In7N3P3As (Imm2)

This crystal was built from Ga7N3P3As (Imm2; itself made from GaP by substitution) by replacing Ga by In.

How was it computed?
r2SCAN: meta-GGA DFT (VASP), gave the structure
PBEsol: plane-wave DFT (VASP), relaxed for itself
PET-OMAD-S: machine-learned potential, relaxed for itself

Computing times, on virtual CPUs of a shared AMD EPYC server
Method | k-points | One run
r2SCAN (VASP) | 6×6×6 | 3.4 min on 16 CPUs
PBEsol (VASP) | 6×6×6 | 4 min on 8 CPUs
HSE06 (VASP) | 3×3×3 | 18 min on 16 CPUs
PET-OMAD-S | n/a | under 1 s on 1 CPU
One run is the wall time to compute the 14-atom cell from scratch, at fixed geometry with those k-points, plus any analysis of its bands, orbitals and charges, which differs between methods.

The formation energy's elemental references include orthorhombic P.

Where are the atoms?
The crystal is orthorhombic (Imm2). Its primitive cell in POSCAR format:
In7N3P3As
1.0
0 -3.9584 0
-3.9566 0 0
1.9783 -1.9792 -18.9415
N P In As
3 3 7 1
Direct
0.1688 0.3312 0.6625
0.03 0.47 0.9401
0.4772 0.0228 0.0455
0.9078 0.5922 0.1845
0.3258 0.1742 0.3484
0.5993 0.9007 0.8014
0.0036 0.9964 0.9927
0.4488 0.5512 0.1025
0.867 0.133 0.2661
0.2847 0.7153 0.4307
0.6974 0.3026 0.6051
0.1399 0.8601 0.7202
0.5586 0.4414 0.8829
0.7412 0.7588 0.5176

What does the calculation predict?
Formation energy (eV/atom): r2SCAN gives −0.127, PBEsol gives 0.004, PET-OMAD-S gives 0.000
Volume per atom (Å³): r2SCAN gives 21.19, PBEsol gives 20.96, PET-OMAD-S gives 21.00
Bulk modulus (GPa): PET-OMAD-S gives 85

It has no band gap in r2SCAN.

What is known of its stability?
At 0 K, PET-OMAD-S finds no imaginary vibration in a supercell of 56 atoms.